Relaxed structures: SnGeO4

Biaxial strain was applied to SnGeO4 in the (001) plane. Positive strain is tensile. The atoms and the rest of the lattice relaxed, so that the only stress is the imposed one.

SnGeO4 (I-4m2), relaxed in SCAN+rVV10 (VASP):
{"group": "I-4m2", "cell": {"a": 3.854, "c": 9.65}, "sites": [["Ge", "2a", 0, 0, 0], ["O", "4e", 0, 0, 0.1928], ["O", "4f", 0, 0.5, 0.5338], ["Sn", "2d", 0, 0.5, 0.75]]}

SnGeO4 (I-4m2), -1% biaxial strain in the (001) plane, relaxed in r2SCAN (VASP):
{"group": "I-4m2", "cell": {"a": 3.825, "c": 9.793}, "sites": [["Ge", "2a", 0, 0, 0], ["O", "4e", 0, 0, 0.1912], ["O", "4f", 0, 0.5, 0.535], ["Sn", "2d", 0, 0.5, 0.75]]}

SnGeO4 (I-4m2), -1% biaxial strain in the (001) plane, relaxed in PBEsol (VASP):
{"group": "I-4m2", "cell": {"a": 3.837, "c": 9.836}, "sites": [["Ge", "2a", 0, 0, 0], ["O", "4e", 0, 0, 0.1906], ["O", "4f", 0, 0.5, 0.536], ["Sn", "2d", 0, 0.5, 0.75]]}

SnGeO4 (I-4m2), -1% biaxial strain in the (001) plane, relaxed in SCAN+rVV10 (VASP):
{"group": "I-4m2", "cell": {"a": 3.815, "c": 9.766}, "sites": [["Ge", "2a", 0, 0, 0], ["O", "4e", 0, 0, 0.1915], ["O", "4f", 0, 0.5, 0.5348], ["Sn", "2d", 0, 0.5, 0.75]]}

SnGeO4 (I-4m2), +1% biaxial strain in the (001) plane, relaxed in r2SCAN (VASP):
{"group": "I-4m2", "cell": {"a": 3.902, "c": 9.586}, "sites": [["Ge", "2a", 0, 0, 0], ["O", "4e", 0, 0, 0.1936], ["O", "4f", 0, 0.5, 0.5334], ["Sn", "2d", 0, 0.5, 0.75]]}

SnGeO4 (I-4m2), +1% biaxial strain in the (001) plane, relaxed in PBEsol (VASP):
{"group": "I-4m2", "cell": {"a": 3.915, "c": 9.623}, "sites": [["Ge", "2a", 0, 0, 0], ["O", "4e", 0, 0, 0.193], ["O", "4f", 0, 0.5, 0.5343], ["Sn", "2d", 0, 0.5, 0.75]]}

SnGeO4 (I-4m2), +1% biaxial strain in the (001) plane, relaxed in SCAN+rVV10 (VASP):
{"group": "I-4m2", "cell": {"a": 3.892, "c": 9.548}, "sites": [["Ge", "2a", 0, 0, 0], ["O", "4e", 0, 0, 0.194], ["O", "4f", 0, 0.5, 0.5329], ["Sn", "2d", 0, 0.5, 0.75]]}

SnGeO4 (I-4m2), +2% biaxial strain in the (001) plane, relaxed in r2SCAN (VASP):
{"group": "I-4m2", "cell": {"a": 3.941, "c": 9.494}, "sites": [["Ge", "2a", 0, 0, 0], ["O", "4e", 0, 0, 0.1946], ["O", "4f", 0, 0.5, 0.5326], ["Sn", "2d", 0, 0.5, 0.75]]}

SnGeO4 (I-4m2), +2% biaxial strain in the (001) plane, relaxed in PBEsol (VASP):
{"group": "I-4m2", "cell": {"a": 3.953, "c": 9.531}, "sites": [["Ge", "2a", 0, 0, 0], ["O", "4e", 0, 0, 0.1941], ["O", "4f", 0, 0.5, 0.5335], ["Sn", "2d", 0, 0.5, 0.75]]}

SnGeO4 (I-4m2), +2% biaxial strain in the (001) plane, relaxed in SCAN+rVV10 (VASP):
{"group": "I-4m2", "cell": {"a": 3.931, "c": 9.46}, "sites": [["Ge", "2a", 0, 0, 0], ["O", "4e", 0, 0, 0.195], ["O", "4f", 0, 0.5, 0.5322], ["Sn", "2d", 0, 0.5, 0.75]]}

SnGeO4 (I-4m2), +2% biaxial strain in the (001) plane, other dimensions held, relaxed in r2SCAN (VASP):
{"group": "I-4m2", "cell": {"a": 3.941, "c": 9.685}, "sites": [["Ge", "2a", 0, 0, 0], ["O", "4e", 0, 0, 0.1925], ["O", "4f", 0, 0.5, 0.5351], ["Sn", "2d", 0, 0.5, 0.75]]}

SnGeO4 (I-4m2), +2% biaxial strain in the (001) plane, other dimensions held, relaxed in PBEsol (VASP):
{"group": "I-4m2", "cell": {"a": 3.953, "c": 9.725}, "sites": [["Ge", "2a", 0, 0, 0], ["O", "4e", 0, 0, 0.1919], ["O", "4f", 0, 0.5, 0.536], ["Sn", "2d", 0, 0.5, 0.75]]}

SnGeO4 (I-4m2), +2% biaxial strain in the (001) plane, other dimensions held, relaxed in SCAN+rVV10 (VASP):
{"group": "I-4m2", "cell": {"a": 3.931, "c": 9.649}, "sites": [["Ge", "2a", 0, 0, 0], ["O", "4e", 0, 0, 0.1929], ["O", "4f", 0, 0.5, 0.5346], ["Sn", "2d", 0, 0.5, 0.75]]}
